Relaxed structures: Cs6AuCuO2

One point defect at a time was put into Cs6AuCuO2: O vacancy; Cs vacancy (site 2 of 2). The perfect cell has 30 atoms. Its lattice was held, and the atoms relaxed.

Cs6AuCuO2 (P-6m2), relaxed in PBEsol (VASP):
{"group": "P-6m2", "cell": {"a": 7.765, "c": 7.014}, "sites": [["Au", "1d", "1/3", "2/3", 0.5], ["Cs", "3j", 0.1601, 0.3202, 0], ["Cs", "3k", 0.3198, 0.1599, 0.5], ["Cu", "1e", "2/3", "1/3", 0], ["O", "2g", 0, 0, 0.2498]]}

A neutral O vacancy in Cs6AuCuO2 (P-6m2), 30-atom cell, spin-polarized, relaxed in PBEsol (VASP):
{"group": "R3", "cell": {"a": 13.449, "c": 21.041}, "sites": [["Au", "9b", 0.0034, 0.3419, 0.829], ["Cs", "9b", 0.0008, 0.1747, 0.3487], ["Cs", "9b", 0.0015, 0.8405, 0.5041], ["Cs", "9b", 0.0062, 0.1631, 0.6679], ["Cs", "9b", 0.1605, 0.6678, 0.819], ["Cs", "9b", 0.1613, 0.0017, 0.9962], ["Cs", "9b", 0.1631, 0.1564, 0.8322], ["Cu", "9b", 0.0081, 0.6707, 0.0029], ["O", "3a", 0, 0, 0.0884], ["O", "3a", 0, 0, 0.4116], ["O", "3a", 0, 0, 0.5837], ["O", "3a", 0, 0, 0.75], ["O", "3a", 0, 0, 0.9166]]}

A neutral Cs vacancy (site 2 of 2) in Cs6AuCuO2 (P-6m2), 30-atom cell, spin-polarized, relaxed in PBEsol (VASP):
{"group": "C2", "cell": {"a": 16.033, "b": 13.449, "c": 10.464, "beta": 103.12}, "sites": [["Au", "2a", 0, 0.1914, 0], ["Au", "4c", 0.1797, 0.661, 0.3638], ["Cs", "2b", 0, 0.4973, 0.5], ["Cs", "4c", 0.0792, 0.8708, 0.1581], ["Cs", "4c", 0.082, 0.258, 0.6582], ["Cs", "4c", 0.0863, 0.4305, 0.1727], ["Cs", "4c", 0.0904, 0.7472, 0.6736], ["Cs", "4c", 0.1562, 0.174, 0.3176], ["Cs", "4c", 0.1666, 0.0024, 0.8278], ["Cs", "4c", 0.2481, 0.4109, 0.4958], ["Cs", "4c", 0.2497, 0.7527, 0.9956], ["Cu", "2b", 0, 0.9994, 0.5], ["Cu", "4c", 0.1806, 0.4952, 0.8207], ["O", "4c", 0.0814, 0.3386, 0.4112], ["O", "4c", 0.0925, 0.8416, 0.9071], ["O", "4c", 0.2487, 0.3362, 0.245]]}
